Crystal record: Al4SnSiTe2 (I-4)

Al4SnSiTe2 was built from Al2SiTe (I-42d) by replacing 50% of the Si by Sn in an ordered pattern.

How was it computed?
We optimised the atoms and lattice with plane-wave HSE06 in VASP, keeping the symmetry. We then ran MS2 (GPAW) on the result. For comparison we relaxed it with r2SCAN (VASP) and the machine-learned potential SevenNet-0.

Computing times, on virtual CPUs of a shared Intel Xeon server
Method | k-points | One run
HSE06 (VASP) | 2×2×2 | not given
r2SCAN (VASP) | 6×6×6 | not given
MS2 (GPAW) | 6×6×6 | 9 min on 2 CPUs
TASK (GPAW) | 6×6×6 | 3.8 min on 2 CPUs
DD-r2SCANH (VASP) | 3×3×3 | not given
SevenNet-0 | n/a | under 1 s on 1 CPU
One run is the wall time to compute the 8-atom cell from scratch, at fixed geometry with those k-points, plus any analysis of its bands, orbitals and charges, which differs between methods. One run of DD-r2SCANH (VASP) leaves out the run for its permittivity. Semilocal runs correct the energies, forces and stresses of HSE06 (VASP) for a coarse k-mesh, and a single run's time leaves them out.

Spin-orbit coupling is left out of the properties listed below, though the crystal holds Te. The HSE06 k-mesh is coarse, which can put its gap about 0.1 eV off.

Where are the atoms?
The crystal is tetragonal, I-4 (No. 82), with a = 6.077 Å, c = 12.223 Å. Its sites are Al 8g (0.264, 0.281, 0.3800); Sn 2c (0, 1/2, 1/4); Si 2a (0, 0, 0); Te 2d (1/2, 0, 1/4), 2b (0, 0, 1/2).

What does the calculation predict?
Property | HSE06 | r2SCAN | SevenNet-0 | MS2
Band gap (eV) | 1.56 | 1.26 | n/a | 1.29
Formation energy (eV/atom) | −0.195 | −0.172 | −0.142 | n/a
Volume per atom (Å³) | 28.21 | 28.28 | 29.18 | n/a
Bulk modulus (GPa) | 52 | 52 | 46 | n/a
Harmonic-mean hole mass (m_e) | n/a | 0.24 | n/a | n/a
Shear modulus (GPa) | 29 | 30 | 15 | n/a
Debye temperature from elasticity (K) | 305 | 305 | 222 | n/a

In HSE06 the gap is nearly direct; the valence edge is mainly Te p and Sn p.

What is known of its stability?
At 0 K, PBEsol in the program VASP finds no imaginary vibration at the zone centre. Its HSE06 energy of mixing from Al2SiTe and Al2SnTe in the I-42d structure is +8 meV/atom.